Relaxed structures from a DFT study of Cd on Zr's site in ZrO2 (Pca21)

They can include metastable forms and reference structures, such as a clean host or a free molecule. Learned potentials proposed many of the starting structures, and made any amorphous part.

A periodic cell (CdO64Zr31, charge -2), relaxed in r2SCAN:
96
Lattice="10.5722 0 0 5.2861 -10.1442 0 5.2861 0 -10.1948" pbc="T T T"
Cd 10.715 -8.905 -10.162
Zr 16.023 -3.893 -10.189
O 14.629 -9.957 -8.928
O 19.836 -10.01 -8.879
O 11.986 -5.271 -8.923
O 17.272 -5.271 -8.91
O 9.341 -4.876 -8.926
O 14.64 -4.888 -8.915
O 11.958 -0.208 -8.932
O 6.753 -0.273 -8.834
O 16.569 -7.969 -8.362
O 8.634 -7.253 -8.361
O 13.935 -7.276 -8.387
O 11.285 -2.893 -8.366
O 8.652 -2.212 -8.364
O 13.929 -2.23 -8.366
O 5.982 -2.902 -8.349
O 11.315 -7.939 -8.118
Zr 18.35 -8.983 -7.683
Zr 15.696 -6.262 -7.664
Zr 7.758 -3.892 -7.658
Zr 13.052 -3.905 -7.654
Zr 5.126 -1.162 -7.668
Zr 10.397 -1.189 -7.672
Zr 13.036 -8.972 -7.64
Zr 10.395 -6.255 -7.633
O 14.444 -9.97 -6.377
O 9.156 -9.945 -6.356
O 6.498 -5.266 -6.366
O 11.79 -5.264 -6.356
O 9.137 -4.878 -6.359
O 14.435 -4.888 -6.372
O 11.803 -0.198 -6.397
O 6.5 -0.203 -6.331
O 7.236 -7.96 -5.835
O 15.158 -7.261 -5.837
O 9.876 -7.235 -5.774
O 7.225 -2.885 -5.819
O 12.514 -2.889 -5.811
O 4.579 -2.19 -5.819
O 9.874 -2.192 -5.826
O 12.558 -7.995 -5.725
Zr 10.745 -8.952 -5.098
Zr 16.033 -8.968 -5.129
Zr 8.089 -6.266 -5.091
Zr 13.386 -6.26 -5.093
Zr 5.451 -3.887 -5.104
Zr 10.732 -3.883 -5.091
Zr 8.099 -1.184 -5.096
Zr 13.386 -1.179 -5.108
O 11.99 -0.177 -3.865
O 9.363 -9.962 -3.822
O 14.656 -9.948 -3.841
O 12.002 -5.256 -3.816
O 6.732 -5.237 -3.825
O 9.364 -4.883 -3.816
O 14.647 -4.884 -3.825
O 6.723 -0.193 -3.804
O 5.998 -7.936 -3.324
O 8.651 -7.265 -3.284
O 13.917 -7.256 -3.279
O 5.988 -2.873 -3.278
O 11.272 -2.877 -3.264
O 3.345 -2.18 -3.269
O 8.645 -2.203 -3.299
O 11.268 -7.965 -3.249
Zr 7.744 -8.967 -2.551
Zr 10.411 -6.259 -2.553
Zr 7.77 -3.88 -2.554
Zr 13.063 -8.965 -2.547
Zr 5.12 -6.265 -2.538
Zr 13.046 -3.875 -2.547
Zr 5.127 -1.17 -2.547
Zr 10.42 -1.152 -2.527
O 14.334 -10.075 -1.349
O 9.169 -9.923 -1.276
O 11.798 -5.263 -1.275
O 6.496 -5.223 -1.282
O 9.143 -4.882 -1.276
O 3.859 -4.805 -1.282
O 1.324 -0.297 -1.34
O 6.473 -0.179 -1.267
O 7.303 -7.883 -0.829
O 4.521 -7.135 -0.785
O 12.517 -7.972 -0.709
O 9.908 -7.226 -0.711
O 1.944 -2.912 -0.687
O 7.208 -2.876 -0.734
O 4.578 -2.164 -0.717
O 9.867 -2.212 -0.718
Zr 10.723 -8.956 -0.012
Zr 8.084 -6.259 -0.014
Zr 13.397 -6.252 -0.021
Zr 5.432 -3.882 -0.012
Zr 2.784 -1.154 -0.018
Zr 8.083 -1.183 0.001

A periodic cell (CdO64Zr31), relaxed in r2SCAN:
96
Lattice="10.5722 0 0 5.2861 -10.1442 0 5.2861 0 -10.1948" pbc="T T T"
Zr 13.41 -6.113 -10.17
Zr 16.004 -3.834 -10.177
Zr 13.33 -1.18 -10.19
Cd 10.619 -9.155 -10.05
Zr 18.523 -6.199 -10.098
O 14.627 -9.95 -8.943
O 11.972 -5.26 -8.912
O 17.244 -5.239 -8.877
O 9.316 -4.875 -8.919
O 14.631 -4.881 -8.902
O 11.925 -0.191 -8.936
O 19.764 -10.073 -8.808
O 6.753 -0.287 -8.828
O 8.69 -7.301 -8.462
O 16.59 -7.91 -8.428
O 13.916 -7.27 -8.419
O 11.271 -2.889 -8.387
O 13.916 -2.263 -8.371
O 8.65 -2.2 -8.373
O 5.977 -2.901 -8.325
O 11.301 -7.972 -8.094
Zr 18.326 -8.989 -7.676
Zr 10.387 -1.19 -7.671
Zr 13.028 -8.961 -7.634
Zr 10.402 -6.268 -7.627
Zr 15.668 -6.268 -7.626
Zr 7.772 -3.859 -7.621
Zr 13.028 -3.89 -7.616
Zr 5.111 -1.188 -7.627
O 14.438 -9.972 -6.386
O 6.485 -5.259 -6.365
O 9.132 -4.894 -6.355
O 14.413 -4.898 -6.355
O 11.798 -0.202 -6.405
O 9.144 -9.943 -6.329
O 11.776 -5.278 -6.326
O 6.496 -0.202 -6.324
O 7.216 -7.945 -5.894
O 15.137 -7.263 -5.838
O 9.858 -7.245 -5.787
O 7.222 -2.878 -5.807
O 12.49 -2.891 -5.811
O 4.559 -2.193 -5.82
O 9.861 -2.203 -5.828
O 12.563 -8.002 -5.692
Zr 16.019 -8.974 -5.153
Zr 10.737 -8.953 -5.101
Zr 8.089 -6.283 -5.106
Zr 13.373 -6.262 -5.054
Zr 5.443 -3.875 -5.123
Zr 10.724 -3.884 -5.068
Zr 8.093 -1.169 -5.096
Zr 13.375 -1.197 -5.112
O 11.975 -0.194 -3.882
O 9.339 -9.967 -3.816
O 14.65 -9.936 -3.847
O 12.007 -5.264 -3.773
O 6.721 -5.232 -3.844
O 9.348 -4.887 -3.806
O 14.642 -4.842 -3.814
O 6.701 -0.196 -3.806
O 6.056 -7.932 -3.415
O 8.642 -7.28 -3.296
O 5.994 -2.861 -3.298
O 3.328 -2.193 -3.264
O 8.66 -2.176 -3.292
O 11.276 -7.946 -3.244
O 14.007 -7.257 -3.212
O 11.289 -2.893 -3.228
Zr 5.24 -6.212 -2.666
Zr 7.744 -9.025 -2.636
Zr 13.057 -8.96 -2.576
Zr 10.382 -6.259 -2.552
Zr 7.771 -3.841 -2.568
Zr 5.118 -1.183 -2.556
Zr 13.057 -3.9 -2.507
Zr 10.408 -1.15 -2.533
O 14.314 -10.051 -1.341
O 9.124 -9.907 -1.267
O 6.527 -5.123 -1.32
O 9.152 -4.818 -1.258
O 1.325 -0.245 -1.345
O 6.44 -0.155 -1.267
O 11.737 -5.263 -1.23
O 3.877 -5.136 -1.247
O 7.043 -7.678 -0.934
O 5.573 -7.321 -0.844
O 4.538 -2.23 -0.768
O 12.594 -7.935 -0.723
O 9.757 -7.268 -0.743
O 1.972 -2.948 -0.665
O 7.2 -2.844 -0.739
O 9.888 -2.152 -0.695
Zr 10.708 -8.953 -0.017
Zr 5.425 -3.888 -0.001
Zr 2.781 -1.158 -0.014

A periodic cell (CdO64Zr31, charge +2), relaxed in r2SCAN:
96
Lattice="10.5722 0 0 5.2861 -10.1442 0 5.2861 0 -10.1948" pbc="T T T"
Zr 10.693 -3.891 -10.189
Zr 15.998 -3.828 -10.174
Zr 13.325 -1.195 -10.185
Zr 18.498 -6.207 -10.096
Zr 13.422 -6.108 -10.142
Cd 10.543 -9.078 -10.024
O 14.634 -9.95 -8.938
O 11.96 -5.264 -8.895
O 17.236 -5.234 -8.867
O 9.301 -4.877 -8.9
O 14.628 -4.875 -8.887
O 11.938 -0.184 -8.927
O 19.784 -10.1 -8.803
O 6.745 -0.288 -8.839
O 8.722 -7.335 -8.507
O 16.602 -7.89 -8.442
O 13.915 -7.277 -8.412
O 11.262 -2.881 -8.392
O 13.902 -2.253 -8.364
O 8.644 -2.195 -8.382
O 5.974 -2.906 -8.322
O 11.292 -7.995 -8.202
Zr 13.057 -9 -7.655
Zr 18.318 -8.986 -7.656
Zr 10.394 -1.186 -7.657
Zr 15.671 -6.261 -7.613
Zr 10.387 -6.239 -7.622
Zr 7.761 -3.862 -7.612
Zr 13.018 -3.891 -7.605
Zr 5.125 -1.213 -7.605
O 14.426 -9.97 -6.371
O 6.481 -5.255 -6.355
O 9.128 -4.9 -6.351
O 11.784 -0.191 -6.393
O 9.13 -9.953 -6.333
O 11.764 -5.267 -6.323
O 14.404 -4.896 -6.344
O 6.498 -0.192 -6.333
O 17.765 -7.93 -5.904
O 12.501 -7.941 -5.823
O 9.834 -7.272 -5.842
O 15.111 -7.274 -5.831
O 7.212 -2.871 -5.811
O 12.478 -2.887 -5.815
O 4.554 -2.196 -5.813
O 9.851 -2.202 -5.825
Zr 10.718 -8.962 -5.105
Zr 16.012 -8.974 -5.131
Zr 8.083 -6.279 -5.101
Zr 13.359 -6.237 -5.064
Zr 5.441 -3.873 -5.116
Zr 10.719 -3.873 -5.055
Zr 8.09 -1.177 -5.084
Zr 13.366 -1.208 -5.106
O 11.975 -0.201 -3.866
O 9.345 -9.975 -3.822
O 14.647 -9.945 -3.819
O 12.01 -5.256 -3.767
O 6.716 -5.235 -3.833
O 9.346 -4.891 -3.796
O 14.642 -4.846 -3.807
O 6.7 -0.183 -3.814
O 6.066 -7.923 -3.406
O 11.296 -7.925 -3.291
O 8.664 -7.303 -3.327
O 6.011 -2.86 -3.301
O 3.334 -2.198 -3.263
O 8.664 -2.175 -3.273
O 14.016 -7.279 -3.245
O 11.296 -2.885 -3.225
Zr 5.226 -6.21 -2.678
Zr 7.769 -9.044 -2.643
Zr 13.041 -8.959 -2.569
Zr 7.775 -3.848 -2.556
Zr 5.119 -1.188 -2.558
Zr 10.392 -6.255 -2.541
Zr 13.057 -3.899 -2.498
Zr 10.427 -1.148 -2.519
O 14.352 -9.996 -1.293
O 9.144 -9.923 -1.276
O 6.504 -5.137 -1.303
O 1.307 -0.199 -1.315
O 6.465 -0.168 -1.273
O 3.876 -5.182 -1.238
O 11.731 -5.249 -1.225
O 9.147 -4.824 -1.246
O 7.166 -7.702 -0.964
O 12.573 -7.928 -0.751
O 5.752 -7.34 -0.833
O 4.53 -2.248 -0.78
O 9.775 -7.27 -0.742
O 1.96 -2.935 -0.668
O 7.199 -2.864 -0.733
O 9.875 -2.145 -0.696
Zr 10.717 -8.954 -0.019
Zr 2.78 -1.157 -0.028

A periodic cell (CdO64Zr31, charge -1, atomic moments summing to 0.9 μB), relaxed in r2SCAN:
96
Lattice="10.5722 0 0 5.2861 -10.1442 0 5.2861 0 -10.1948" pbc="T T T"
Zr 18.651 -6.259 -10.191
Cd 10.75 -8.898 -10.127
O 14.624 -9.954 -8.936
O 19.846 -9.997 -8.901
O 11.978 -5.274 -8.915
O 17.268 -5.269 -8.907
O 9.329 -4.861 -8.919
O 14.631 -4.88 -8.913
O 6.72 -0.226 -8.885
O 11.962 -0.204 -8.937
O 16.564 -7.963 -8.371
O 13.924 -7.26 -8.378
O 8.635 -7.25 -8.355
O 5.98 -2.894 -8.355
O 11.269 -2.894 -8.369
O 8.619 -2.177 -8.36
O 13.914 -2.207 -8.362
O 11.304 -7.951 -8.072
Zr 18.342 -8.974 -7.678
Zr 15.694 -6.26 -7.655
Zr 7.759 -3.886 -7.652
Zr 5.115 -1.169 -7.67
Zr 10.397 -1.184 -7.673
Zr 13.049 -8.951 -7.63
Zr 10.391 -6.247 -7.619
Zr 13.045 -3.895 -7.644
O 14.452 -9.962 -6.381
O 9.16 -9.944 -6.37
O 6.497 -5.262 -6.367
O 9.138 -4.879 -6.358
O 14.431 -4.885 -6.368
O 6.515 -0.214 -6.359
O 11.804 -0.199 -6.402
O 11.793 -5.263 -6.35
O 7.233 -7.963 -5.831
O 15.16 -7.256 -5.829
O 9.877 -7.23 -5.755
O 7.227 -2.892 -5.813
O 12.51 -2.888 -5.813
O 4.579 -2.187 -5.824
O 9.873 -2.192 -5.833
O 12.572 -8.007 -5.704
Zr 10.748 -8.954 -5.113
Zr 16.03 -8.969 -5.131
Zr 8.089 -6.269 -5.091
Zr 13.386 -6.259 -5.082
Zr 5.45 -3.883 -5.106
Zr 10.73 -3.88 -5.085
Zr 8.1 -1.187 -5.108
Zr 13.386 -1.18 -5.116
O 11.985 -0.183 -3.869
O 9.355 -9.961 -3.833
O 14.647 -9.948 -3.847
O 12.003 -5.26 -3.809
O 6.724 -5.248 -3.822
O 9.36 -4.888 -3.815
O 14.649 -4.886 -3.821
O 6.712 -0.202 -3.821
O 5.996 -7.956 -3.301
O 8.632 -7.264 -3.265
O 13.929 -7.254 -3.252
O 5.989 -2.882 -3.275
O 11.276 -2.885 -3.255
O 3.344 -2.188 -3.275
O 8.646 -2.203 -3.302
O 11.264 -7.971 -3.248
Zr 7.756 -8.991 -2.567
Zr 13.059 -8.975 -2.563
Zr 5.142 -6.264 -2.567
Zr 10.408 -6.266 -2.56
Zr 7.772 -3.877 -2.558
Zr 5.128 -1.175 -2.565
Zr 13.045 -3.88 -2.545
Zr 10.414 -1.151 -2.53
O 14.351 -10.051 -1.349
O 9.176 -9.934 -1.283
O 11.786 -5.277 -1.268
O 6.505 -5.239 -1.278
O 3.86 -4.875 -1.272
O 9.146 -4.878 -1.274
O 1.334 -0.302 -1.345
O 6.479 -0.19 -1.276
O 7.295 -7.913 -0.79
O 12.523 -7.974 -0.707
O 9.874 -7.243 -0.711
O 4.581 -7.126 -0.728
O 1.956 -2.932 -0.687
O 7.213 -2.885 -0.729
O 4.57 -2.189 -0.733
O 9.873 -2.204 -0.717
Zr 10.729 -8.968 -0.016
Zr 8.091 -6.227 -0.005
Zr 5.438 -3.89 -0.01
Zr 10.735 -3.89 0
Zr 2.795 -1.168 -0.038
Zr 8.086 -1.178 -0.021

A periodic cell (CdO64Zr31, charge +1, atomic moments summing to 0.9 μB), relaxed in r2SCAN:
96
Lattice="10.5722 0 0 5.2861 -10.1442 0 5.2861 0 -10.1948" pbc="T T T"
Zr 13.421 -6.109 -10.167
Zr 16 -3.83 -10.176
Zr 13.333 -1.18 -10.19
Zr 18.511 -6.202 -10.101
Cd 10.635 -9.146 -10.036
O 14.634 -9.951 -8.943
O 11.958 -5.274 -8.904
O 17.239 -5.236 -8.873
O 9.305 -4.866 -8.909
O 14.626 -4.882 -8.896
O 11.931 -0.188 -8.932
O 19.776 -10.076 -8.806
O 6.755 -0.294 -8.83
O 8.714 -7.31 -8.477
O 16.602 -7.9 -8.436
O 13.911 -7.275 -8.416
O 11.256 -2.891 -8.388
O 13.904 -2.263 -8.369
O 8.634 -2.183 -8.377
O 5.97 -2.899 -8.321
O 11.296 -8.003 -8.119
Zr 18.328 -8.991 -7.671
Zr 10.398 -1.187 -7.665
Zr 13.072 -8.988 -7.638
Zr 15.669 -6.268 -7.622
Zr 10.382 -6.237 -7.619
Zr 7.758 -3.86 -7.616
Zr 13.019 -3.89 -7.613
Zr 5.091 -1.203 -7.609
O 14.44 -9.971 -6.378
O 6.483 -5.257 -6.362
O 9.129 -4.897 -6.356
O 14.408 -4.894 -6.352
O 11.793 -0.197 -6.396
O 9.137 -9.948 -6.326
O 11.77 -5.273 -6.324
O 6.501 -0.199 -6.337
O 7.208 -7.939 -5.898
O 12.529 -7.967 -5.777
O 9.85 -7.256 -5.812
O 15.122 -7.268 -5.836
O 7.217 -2.877 -5.809
O 12.485 -2.89 -5.811
O 4.553 -2.194 -5.811
O 9.856 -2.2 -5.83
Zr 10.723 -8.962 -5.103
Zr 16.022 -8.969 -5.137
Zr 8.085 -6.284 -5.101
Zr 13.37 -6.24 -5.056
Zr 5.444 -3.875 -5.116
Zr 10.719 -3.873 -5.061
Zr 8.091 -1.174 -5.091
Zr 13.367 -1.201 -5.102
O 11.976 -0.194 -3.865
O 9.34 -9.968 -3.816
O 14.646 -9.939 -3.842
O 12.006 -5.259 -3.773
O 6.715 -5.235 -3.841
O 9.345 -4.889 -3.805
O 14.638 -4.843 -3.811
O 6.701 -0.187 -3.815
O 6.059 -7.93 -3.404
O 11.288 -7.937 -3.273
O 8.65 -7.285 -3.305
O 6 -2.861 -3.299
O 3.329 -2.191 -3.256
O 8.661 -2.176 -3.286
O 14.006 -7.265 -3.235
O 11.291 -2.889 -3.227
Zr 5.231 -6.215 -2.672
Zr 7.759 -9.021 -2.636
Zr 13.056 -8.963 -2.571
Zr 10.387 -6.259 -2.552
Zr 7.77 -3.844 -2.563
Zr 5.124 -1.183 -2.561
Zr 13.053 -3.898 -2.504
Zr 10.406 -1.149 -2.529
O 14.332 -10.031 -1.326
O 9.136 -9.912 -1.274
O 6.521 -5.136 -1.315
O 9.154 -4.817 -1.256
O 1.321 -0.231 -1.326
O 6.452 -0.158 -1.272
O 11.734 -5.259 -1.229
O 3.879 -5.155 -1.243
O 7.075 -7.689 -0.931
O 5.63 -7.332 -0.828
O 4.539 -2.238 -0.773
O 12.586 -7.931 -0.735
O 9.759 -7.271 -0.745
O 1.97 -2.947 -0.664
O 7.202 -2.852 -0.734
O 9.888 -2.147 -0.693
Zr 10.716 -8.953 -0.021
Zr 5.425 -3.893 -0.005
Zr 2.8 -1.167 -0.037

A periodic cell (CdO64Zr31, charge +2), relaxed in r2SCAN:
96
Lattice="10.5722 0 0 5.2861 -10.1442 0 5.2861 0 -10.1948" pbc="T T T"
Zr 16.096 -9.127 -10.191
Zr 18.652 -6.283 -10.188
Zr 10.718 -3.884 -10.191
Cd 10.684 -8.947 -10.147
Zr 13.354 -6.029 -10.035
O 19.828 -10.032 -8.859
O 14.619 -9.949 -8.933
O 17.29 -5.275 -8.904
O 9.339 -4.882 -8.91
O 14.66 -4.864 -8.896
O 6.722 -0.234 -8.893
O 11.959 -0.239 -8.931
O 11.972 -5.176 -8.84
O 16.594 -7.966 -8.425
O 11.442 -7.829 -8.418
O 8.68 -7.299 -8.394
O 5.996 -2.902 -8.363
O 8.618 -2.174 -8.376
O 13.963 -7.221 -8.335
O 11.255 -2.868 -8.342
O 13.924 -2.231 -8.346
Zr 13.083 -8.967 -7.672
Zr 18.358 -9.005 -7.664
Zr 5.119 -1.188 -7.654
Zr 15.736 -6.279 -7.632
Zr 10.396 -6.227 -7.633
Zr 7.763 -3.892 -7.641
Zr 13.053 -3.851 -7.561
Zr 10.395 -1.181 -7.637
O 9.167 -9.959 -6.351
O 14.444 -9.947 -6.362
O 6.514 -5.263 -6.355
O 9.149 -4.882 -6.356
O 14.448 -4.898 -6.357
O 6.526 -0.186 -6.383
O 11.806 -0.194 -6.386
O 11.781 -5.261 -6.329
O 12.503 -7.937 -5.871
O 9.871 -7.285 -5.879
O 7.227 -7.961 -5.835
O 15.171 -7.278 -5.814
O 7.228 -2.883 -5.812
O 12.504 -2.896 -5.778
O 4.589 -2.212 -5.822
O 9.869 -2.188 -5.821
Zr 10.757 -8.964 -5.119
Zr 16.04 -8.983 -5.095
Zr 8.099 -6.268 -5.106
Zr 13.393 -6.251 -5.105
Zr 5.464 -3.904 -5.091
Zr 10.725 -3.876 -5.083
Zr 8.112 -1.195 -5.093
Zr 13.407 -1.206 -5.12
O 9.387 -10 -3.851
O 12.015 -0.228 -3.862
O 14.678 -9.975 -3.817
O 6.74 -5.281 -3.804
O 12 -5.275 -3.808
O 9.367 -4.896 -3.816
O 14.646 -4.895 -3.816
O 6.732 -0.195 -3.827
O 8.726 -7.312 -3.375
O 11.308 -7.953 -3.311
O 13.965 -7.305 -3.322
O 3.377 -2.211 -3.276
O 8.672 -2.216 -3.264
O 6.087 -7.974 -3.226
O 6.028 -2.93 -3.248
O 11.285 -2.895 -3.239
Zr 7.883 -9.056 -2.671
Zr 13.077 -8.978 -2.563
Zr 5.143 -6.279 -2.582
Zr 10.437 -6.242 -2.628
Zr 13.06 -3.896 -2.558
Zr 5.165 -1.226 -2.57
Zr 7.791 -3.912 -2.534
Zr 10.452 -1.154 -2.511
O 9.254 -10.022 -1.322
O 14.383 -10.028 -1.312
O 11.772 -5.311 -1.257
O 3.858 -4.907 -1.254
O 9.189 -4.927 -1.255
O 6.559 -0.271 -1.279
O 1.373 -0.12 -1.322
O 6.517 -5.328 -1.221
O 12.377 -7.936 -0.772
O 8.125 -7.841 -0.835
O 9.58 -7.467 -0.782
O 4.557 -7.198 -0.781
O 7.259 -2.964 -0.681
O 1.959 -2.901 -0.731
O 4.596 -2.207 -0.72
O 9.912 -2.188 -0.706
Zr 10.77 -3.889 -0.002
Zr 2.813 -1.169 -0.047
Zr 8.126 -1.226 0.001

A periodic cell (CdO64Zr31, charge +1, atomic moments summing to 0.9 μB), relaxed in r2SCAN:
96
Lattice="10.5722 0 0 5.2861 -10.1442 0 5.2861 0 -10.1948" pbc="T T T"
Zr 10.766 -3.892 -10.154
Zr 15.984 -3.853 -10.19
Cd 10.736 -8.901 -10.142
Zr 18.345 -6.407 -9.932
O 14.683 -9.957 -8.94
O 19.876 -9.975 -8.909
O 11.992 -5.28 -8.91
O 9.291 -4.856 -8.878
O 14.614 -4.87 -8.901
O 6.781 -0.235 -8.868
O 11.977 -0.159 -8.936
O 17.198 -5.159 -8.841
O 16.75 -7.747 -8.61
O 8.725 -7.309 -8.352
O 13.984 -7.306 -8.442
O 11.3 -2.887 -8.375
O 6 -2.839 -8.377
O 8.673 -2.181 -8.381
O 13.931 -2.174 -8.38
O 11.327 -7.937 -8.166
Zr 13.091 -8.998 -7.671
Zr 18.353 -9.005 -7.657
Zr 10.417 -1.19 -7.663
Zr 5.156 -1.147 -7.671
Zr 10.402 -6.181 -7.622
Zr 15.667 -6.228 -7.638
Zr 13.067 -3.862 -7.644
Zr 7.776 -3.832 -7.632
O 14.455 -9.96 -6.385
O 9.156 -9.938 -6.368
O 6.498 -5.244 -6.354
O 6.52 -0.173 -6.353
O 11.806 -0.179 -6.402
O 11.797 -5.238 -6.347
O 9.149 -4.863 -6.341
O 14.43 -4.873 -6.349
O 7.197 -7.923 -5.908
O 12.517 -7.926 -5.851
O 15.134 -7.272 -5.87
O 9.87 -7.237 -5.806
O 7.229 -2.862 -5.82
O 12.507 -2.872 -5.821
O 4.584 -2.174 -5.844
O 9.876 -2.185 -5.834
Zr 10.727 -8.955 -5.111
Zr 16.033 -8.971 -5.138
Zr 8.104 -6.263 -5.114
Zr 13.388 -6.226 -5.076
Zr 10.728 -3.873 -5.09
Zr 5.459 -3.846 -5.115
Zr 8.104 -1.174 -5.1
Zr 13.392 -1.186 -5.111
O 14.657 -9.943 -3.856
O 11.999 -0.171 -3.862
O 9.364 -9.966 -3.826
O 6.745 -5.235 -3.839
O 12.013 -5.246 -3.796
O 9.368 -4.874 -3.804
O 14.666 -4.849 -3.781
O 6.716 -0.182 -3.836
O 6.028 -7.949 -3.364
O 11.308 -7.929 -3.321
O 8.64 -7.278 -3.303
O 14 -7.271 -3.317
O 6.028 -2.864 -3.305
O 3.35 -2.205 -3.302
O 8.673 -2.178 -3.288
O 11.312 -2.878 -3.249
Zr 5.247 -6.236 -2.706
Zr 7.765 -8.989 -2.554
Zr 13.071 -8.962 -2.615
Zr 10.402 -6.261 -2.562
Zr 5.128 -1.202 -2.575
Zr 7.79 -3.853 -2.541
Zr 12.987 -3.847 -2.54
Zr 10.421 -1.123 -2.539
O 9.173 -9.972 -1.274
O 14.405 -9.952 -1.337
O 6.499 -5.196 -1.313
O 9.136 -4.878 -1.258
O 1.338 -0.29 -1.329
O 6.493 -0.217 -1.292
O 11.74 -5.274 -1.23
O 3.925 -5.194 -1.146
O 7.111 -7.83 -0.859
O 12.524 -7.993 -0.815
O 9.825 -7.296 -0.784
O 4.525 -2.321 -0.815
O 4.385 -6.586 -0.742
O 1.963 -2.959 -0.701
O 7.228 -2.868 -0.706
O 9.873 -2.167 -0.743
Zr 10.731 -8.989 -0.063
Zr 8.095 -6.248 -0.026
Zr 2.795 -1.184 -0.023
Zr 8.104 -1.15 -0.032

A periodic cell (CdO64Zr31), relaxed in r2SCAN:
96
Lattice="10.5722 0 0 5.2861 -10.1442 0 5.2861 0 -10.1948" pbc="T T T"
Zr 16.056 -9.109 -10.18
Cd 10.665 -8.931 -10.165
Zr 10.679 -3.861 -10.182
Zr 16.048 -3.867 -10.191
Zr 13.382 -1.208 -10.192
Zr 13.33 -6.002 -10.03
O 19.804 -10.011 -8.871
O 14.593 -9.938 -8.924
O 17.265 -5.261 -8.905
O 9.323 -4.883 -8.917
O 14.639 -4.839 -8.897
O 6.726 -0.237 -8.854
O 11.932 -0.223 -8.93
O 11.951 -5.162 -8.837
O 16.551 -7.966 -8.401
O 8.625 -7.266 -8.38
O 5.98 -2.884 -8.36
O 8.627 -2.198 -8.376
O 11.373 -7.843 -8.296
O 13.935 -7.199 -8.343
O 11.254 -2.853 -8.338
O 13.915 -2.206 -8.339
Zr 18.337 -8.98 -7.673
Zr 13.023 -8.938 -7.654
Zr 5.122 -1.146 -7.67
Zr 15.707 -6.272 -7.632
Zr 10.377 -6.249 -7.625
Zr 7.743 -3.875 -7.643
Zr 13.03 -3.822 -7.565
Zr 10.359 -1.179 -7.64
O 9.153 -9.933 -6.356
O 14.425 -9.94 -6.362
O 6.486 -5.251 -6.351
O 14.425 -4.879 -6.36
O 11.788 -0.187 -6.393
O 11.762 -5.246 -6.326
O 9.117 -4.863 -6.349
O 6.492 -0.172 -6.345
O 7.21 -7.957 -5.83
O 12.517 -7.96 -5.781
O 9.854 -7.245 -5.826
O 15.16 -7.25 -5.806
O 7.203 -2.867 -5.807
O 12.482 -2.88 -5.771
O 4.565 -2.194 -5.823
O 9.846 -2.175 -5.817
Zr 16.014 -8.964 -5.107
Zr 10.74 -8.935 -5.112
Zr 8.068 -6.261 -5.101
Zr 13.369 -6.249 -5.105
Zr 5.439 -3.887 -5.092
Zr 10.697 -3.865 -5.082
Zr 8.082 -1.171 -5.089
Zr 13.388 -1.178 -5.133
O 11.983 -0.212 -3.875
O 9.352 -9.978 -3.847
O 14.652 -9.952 -3.823
O 6.714 -5.257 -3.798
O 11.97 -5.262 -3.806
O 9.34 -4.882 -3.813
O 14.615 -4.879 -3.821
O 6.705 -0.182 -3.802
O 8.686 -7.289 -3.352
O 11.26 -7.95 -3.272
O 13.917 -7.276 -3.305
O 3.343 -2.186 -3.278
O 8.634 -2.206 -3.276
O 6.052 -7.955 -3.231
O 5.988 -2.91 -3.243
O 11.247 -2.879 -3.237
Zr 7.83 -9.042 -2.671
Zr 10.404 -6.226 -2.626
Zr 13.033 -3.868 -2.556
Zr 5.127 -1.205 -2.559
Zr 13.05 -8.963 -2.546
Zr 5.089 -6.265 -2.55
Zr 7.761 -3.885 -2.541
Zr 10.414 -1.137 -2.506
O 14.317 -10.056 -1.335
O 9.205 -9.999 -1.314
O 11.751 -5.294 -1.259
O 9.164 -4.907 -1.254
O 3.834 -4.823 -1.273
O 6.504 -0.251 -1.263
O 1.334 -0.118 -1.332
O 6.486 -5.314 -1.209
O 12.334 -7.916 -0.751
O 8.079 -7.818 -0.828
O 9.539 -7.451 -0.776
O 4.487 -7.187 -0.808
O 7.23 -2.951 -0.685
O 1.928 -2.875 -0.723
O 4.576 -2.172 -0.705
O 9.879 -2.182 -0.698
Zr 13.383 -6.259 -0.013
Zr 2.765 -1.146 -0.012
